Crystal record: Al4Pt2GaSi (P-6m2)

This crystal was derived from Mg4Pt2GaSi (P-6m2) by replacing Mg by Al.

We optimised the atoms and lattice with plane-wave r2SCAN, keeping the symmetry. For comparison we relaxed it with the hybrid HSE06 and the machine-learned potential PET-OMAD-S.

Computing times, on virtual CPUs of a shared Intel Xeon server
Method | k-points | One run
r2SCAN | 10×10×4 | 91 s on 1 CPU
r2SCAN+rVV10+SOC | 10×10×4 | 3.5 min on 1 CPU
HSE06 | 8×8×3 | 2.3 min on 2 CPUs
HISS | 8×8×3 | 2.2 min on 2 CPUs
PET-OMAD-S | n/a | under 1 s on 1 CPU
One run is the wall time to compute the 8-atom cell from scratch, at fixed geometry with those k-points, plus any analysis of its bands, orbitals and charges, which differs between methods.

A machine-learned potential finds that this structure, once disturbed, distorts and gains at least 180 meV per atom. HSE06 tends to make a metal's bands too wide and its moments too large, so a GGA is often nearer to measurement. The density of states is a broadened average over interpolated bands, and can be 20% or more from the value at the Fermi level itself.

data_Al4Pt2GaSi
_symmetry_space_group_name_H-M 'P-6m2'
_symmetry_Int_Tables_number 187
_cell_length_a 4.431
_cell_length_b 4.431
_cell_length_c 7.515
_cell_angle_alpha 90
_cell_angle_beta 90
_cell_angle_gamma 120
loop_
_atom_site_label
_atom_site_fract_x
_atom_site_fract_y
_atom_site_fract_z
Al1 0.6667 0.3333 0.3324
Al2 0 0 0.1696
Si1 0.3333 0.6667 0.5
Ga1 0.3333 0.6667 0
Pt1 0.6667 0.3333 0
Pt2 0 0 0.5

At 0 K, PBEsol in a DFT program finds it unstable, with imaginary vibration at the zone centre (down to 97i cm⁻¹).

Property | Method and value
Formation energy (eV/atom) | r2SCAN gives −0.338, HSE06 gives −0.413, PET-OMAD-S gives −0.358
Volume per atom (Å³) | r2SCAN gives 15.97, HSE06 gives 15.94, PET-OMAD-S gives 16.03
Density of states at E_F (states/eV per atom) | r2SCAN gives 0.25, HSE06 gives 0.25

It has no band gap in r2SCAN. It has none in HSE06 or HISS either.